Crystal record: CaAgAsS4 (C2)

This crystal was derived from BaAgAsS4 (I-4) by replacing Ba by Ca, then rearranging the Ag and Ca atoms into a pattern of space group C2.

The geometry is from HSE06 (VASP, 450 eV cutoff) under symmetry constraints. Values from r2SCAN (VASP) and the machine-learned potential PET-MAD-S 1.6 follow a separate relaxation.

Computing times, on virtual CPUs of a shared Intel Xeon server
Method | k-points | One run
HSE06 (VASP) | 2×2×2 | not given
r2SCAN (VASP) | 3×3×3 | not given
SCAN (VASP) | 3×3×3 | not given
TASK (GPAW) | 3×3×3 | 7.7 min on 8 CPUs
B1WC (VASP) | 2×2×2 | not given
PET-MAD-S 1.6 | n/a | under 1 s on 1 CPU
One run is the wall time to compute the 21-atom cell from scratch, at fixed geometry with those k-points, plus any analysis of its bands, orbitals and charges, which differs between methods. Semilocal runs correct the energies, forces and stresses of HSE06 (VASP) for a coarse k-mesh, and a single run's time leaves them out.

An atom moved by 1.3 Å as the cell relaxed, so its bonds may not be those that it was built with. The formation energy's elemental references include the S8 molecule. The HSE06 k-mesh is coarse, which can put its gap about 0.1 eV off.

The crystal is monoclinic, C2 (No. 5), with a = 9.248 Å, b = 25.369 Å, c = 6.556 Å, β = 133.1°. Its sites are S 4c (0.301, 0.3894, 0.501), 4c (0.174, 0.2110, 0.461), 4c (0.266, 0.0613, 0.424), 4c (0.292, 0.8028, 0.114), 4c (0.348, 0.1443, 0.103), 4c (0.303, 0.4806, 0.119); As 2b (0, 0.9339, 1/2), 2b (0, 0.2589, 1/2), 2b (0, 0.6048, 1/2); Ag 2a (0, 0.9881, 0), 2a (0, 0.3496, 0), 2a (0, 0.8676, 0); Ca 2a (0, 0.7331, 0), 2a (0, 0.1424, 0), 2a (0, 0.5478, 0).

Band gap (eV): HSE06 gives 2.04, r2SCAN gives 1.01
Formation energy (eV/atom): HSE06 gives −0.691, r2SCAN gives −0.736, PET-MAD-S 1.6 gives −0.758
Volume per atom (Å³): HSE06 gives 26.76, r2SCAN gives 26.20, PET-MAD-S 1.6 gives 26.19
Harmonic-mean electron mass (m_e): r2SCAN gives 1.315

In HSE06 the gap is indirect; the conduction edge is mainly S p and As s.

At 0 K, PET-MAD-S 1.6 finds a vibration that is very soft or unstable.